Relaxed structures: HfZr3O8

In HfZr3O8, one Hf atom in 4 was replaced by In or Ta. All runs used one cell of 48 atoms, in which the atoms and the lattice relaxed.

In substituting for Hf in HfZr3O8 (P-4m2), 1 in 4, spin-polarized, relaxed in PBE (Quantum ESPRESSO):
{"group": "I-4m2", "cell": {"a": 7.251, "c": 21.112}, "sites": [["Hf", "2b", 0, 0, 0.5], ["Hf", "4f", 0, 0.5, 0.0009], ["In", "2a", 0, 0, 0], ["O", "8i", 0, 0.2446, 0.5772], ["O", "8i", 0, 0.2481, 0.3271], ["O", "8i", 0, 0.2483, 0.8262], ["O", "8i", 0, 0.2488, 0.4533], ["O", "8i", 0, 0.25, 0.2027], ["O", "8i", 0, 0.2513, 0.7017], ["O", "8i", 0, 0.2558, 0.9498], ["O", "8i", 0, 0.2646, 0.0786], ["Zr", "2c", 0, 0.5, 0.25], ["Zr", "2d", 0, 0.5, 0.75], ["Zr", "4e", 0, 0, 0.2507], ["Zr", "16j", 0.2492, 0.2501, 0.8752]]}

Ta substituting for Hf in HfZr3O8 (P-4m2), 1 in 4, spin-polarized, relaxed in PBE (Quantum ESPRESSO):
{"group": "I-4m2", "cell": {"a": 7.226, "c": 21.018}, "sites": [["Hf", "2b", 0, 0, 0.5], ["Hf", "4f", 0, 0.5, 0.0012], ["O", "8i", 0, 0.2401, 0.954], ["O", "8i", 0, 0.2426, 0.4514], ["O", "8i", 0, 0.2474, 0.3262], ["O", "8i", 0, 0.2481, 0.8273], ["O", "8i", 0, 0.2504, 0.7015], ["O", "8i", 0, 0.2507, 0.201], ["O", "8i", 0, 0.2661, 0.076], ["O", "8i", 0, 0.2665, 0.5758], ["Ta", "2a", 0, 0, 0], ["Zr", "2c", 0, 0.5, 0.25], ["Zr", "2d", 0, 0.5, 0.75], ["Zr", "4e", 0, 0, 0.2497], ["Zr", "16j", 0.2493, 0.2503, 0.3752]]}
